Relaxed structures: ZnF2

In ZnF2, every Zn atom was replaced by Mg or Cd. Each began in the structure of ZnF2, and the atoms and the lattice relaxed within its symmetry.

ZnF2 (P42/mnm), relaxed in revPBE (SIESTA):
{"group": "P4_2/mnm", "cell": {"a": 4.854, "c": 3.235}, "sites": [["F", "4g", 0.1948, 0.1948, 0.5], ["Zn", "2a", 0, 0, 0]]}

MgF2 (P42/mnm), relaxed in revPBE (SIESTA):
{"group": "P4_2/mnm", "cell": {"a": 4.777, "c": 3.165}, "sites": [["F", "4g", 0.1952, 0.1952, 0.5], ["Mg", "2a", 0, 0, 0]]}

CdF2 (P42/mnm), relaxed in PBE (our DFT code):
{"group": "P4_2/mnm", "cell": {"a": 5.201, "c": 3.552}, "sites": [["Cd", "2a", 0, 0, 0], ["F", "4g", 0.1932, 0.1932, 0.5]]}

CdF2 (P42/mnm), relaxed in revPBE (SIESTA):
{"group": "P4_2/mnm", "cell": {"a": 5.257, "c": 3.609}, "sites": [["Cd", "2a", 0, 0, 0], ["F", "4g", 0.1924, 0.1924, 0.5]]}
